Monoclinic Ag6STeI2 from first principles

The starting structure is that of Ag3SI (R32), with half of the S replaced by Te in one ordered arrangement.

We optimised the atoms and lattice with plane-wave PBE in VASP, keeping the symmetry. We then ran the hybrid PBE0@PBE (GPAW) and LAK (VASP) on the result. For comparison we relaxed it with the machine-learned potential PET-OMAD-S.

Computing times, on virtual CPUs of a shared server
Method | k-points | One run
PBE (VASP) | 5×5×3 | not given
LAK (VASP) | 5×5×3 | not given
PBE0@PBE (GPAW) | 3×3×2 | 2.6 min on 4 CPUs
PET-OMAD-S | n/a | under 1 s on 1 CPU
One run is the wall time to compute the 10-atom cell from scratch, at fixed geometry with those k-points, plus any analysis of its bands, orbitals and charges, which differs between methods.

A machine-learned potential finds that this structure, once disturbed, distorts and gains at least 11 meV per atom. Spin-orbit coupling is left out of the properties listed below, though the crystal holds I and Te. The formation energy's elemental references include the I2 molecule and the S8 molecule. In PBE, the valence edge lies off the points of symmetry and was only roughly located, which at times puts the hole mass 10% or more off.

data_Ag6STeI2
_symmetry_space_group_name_H-M 'C2'
_symmetry_Int_Tables_number 5
_cell_length_a 7.143
_cell_length_b 7.372
_cell_length_c 10.212
_cell_angle_alpha 90
_cell_angle_beta 91.42
_cell_angle_gamma 90
loop_
_atom_site_label
_atom_site_fract_x
_atom_site_fract_y
_atom_site_fract_z
S1 0 0.9719 0.5
Ag1 0.2884 0.1823 0.5132
Ag2 0.0033 0.1112 0.2717
Ag3 0.184 0.7054 0.081
Te1 0 0.0196 0
I1 0.4765 0.0054 0.2699

Property | Method and value
Band gap (eV) | PBE gives 0.38, PBE0@PBE gives 1.95, LAK gives 1.09
Formation energy (eV/atom) | PBE gives −0.127, PET-OMAD-S gives −0.082
Volume per atom (Å³) | PBE gives 26.88, PET-OMAD-S gives 24.84
Harmonic-mean electron mass (m_e) | PBE gives 0.092
Harmonic-mean hole mass (m_e) | PBE gives 0.81

In PBE the gap is indirect; the valence edge is mainly Ag d and I p.

At 0 K, PET-OMAD-S finds a vibration that is very soft or unstable.